Relaxed structures: Si2S3O

In Si2S3O, a fraction x of the S atoms was replaced by Se. Every composition used one cell of 12 atoms with 6 of these sites, and the atoms and the lattice relaxed.

Si2S3O (C2), relaxed in AM05 (VASP):
{"group": "C2", "cell": {"a": 9.652, "b": 5.689, "c": 5.266, "beta": 120.45}, "sites": [["O", "2a", 0, 0.761, 0], ["S", "2b", 0, 0.0777, 0.5], ["S", "4c", 0.2256, 0.593, 0.7631], ["Si", "4c", 0.1185, 0.8626, 0.884]]}

Si4SeS5O2 (P1), relaxed in PBEsol (our DFT code):
12
Lattice="-0.0502 -0.0254 -5.6778 4.2711 -2.6055 -2.813 -3.9143 -7.8115 -2.9074" pbc="T T T"
S -0.849 -9.135 -10.259
Si 2.324 -5.152 -8.542
S 0.98 -4.075 -7.263
O -0.87 -6.499 -6.41
Si -1.825 -7.71 -5.828
Si 0.099 -5.314 -5.783
S -3.17 -6.65 -4.531
S -0.883 -3.926 -4.492
Se 1.475 -6.504 -4.41
S 1.243 -1.108 -4.448
O 3.302 -3.911 -3.487
Si 4.207 -2.665 -2.9

Si2Se2SO (C2), relaxed in r2SCAN (our DFT code):
{"group": "C2", "cell": {"a": 10.016, "b": 5.932, "c": 5.241, "beta": 119.59}, "sites": [["O", "2a", 0, 0.7688, 0], ["S", "2b", 0, 0.0696, 0.5], ["Se", "4c", 0.2234, 0.5927, 0.7407], ["Si", "4c", 0.1146, 0.8631, 0.8829]]}

Si2Se2SO (C2), relaxed in PBEsol (our DFT code):
{"group": "C2", "cell": {"a": 9.981, "b": 5.85, "c": 5.193, "beta": 119.77}, "sites": [["O", "2a", 0, 0.7604, 0], ["S", "2b", 0, 0.0782, 0.5], ["Se", "4c", 0.2233, 0.593, 0.7307], ["Si", "4c", 0.1149, 0.8627, 0.8828]]}

Si2Se2SO (C2), relaxed in AM05 (VASP):
{"group": "C2", "cell": {"a": 10.002, "b": 5.951, "c": 5.279, "beta": 119.93}, "sites": [["O", "2a", 0, 0.7679, 0], ["S", "2b", 0, 0.0702, 0.5], ["Se", "4c", 0.223, 0.5927, 0.7399], ["Si", "4c", 0.1148, 0.8633, 0.8821]]}

Si4Se5SO2 (C2), relaxed in PBEsol (our DFT code):
{"group": "C2", "cell": {"a": 10.339, "b": 5.893, "c": 9.967, "beta": 117.15}, "sites": [["O", "4c", 0.2463, 0.6968, 0.75], ["S", "2b", 0, 0.0037, 0.5], ["Se", "2a", 0, 0.5386, 0], ["Se", "4c", 0.117, 0.0412, 0.8917], ["Se", "4c", 0.1196, 0.5192, 0.3971], ["Si", "4c", 0.1898, 0.7928, 0.5763], ["Si", "4c", 0.1962, 0.3039, 0.0786]]}

Si2Se3O (C2), relaxed in AM05 (VASP):
{"group": "C2", "cell": {"a": 9.986, "b": 6.026, "c": 5.496, "beta": 119.71}, "sites": [["O", "2a", 0, 0.7655, 0], ["Se", "2b", 0, 0.0817, 0.5], ["Se", "4c", 0.2243, 0.5916, 0.7514], ["Si", "4c", 0.1161, 0.8598, 0.8884]]}
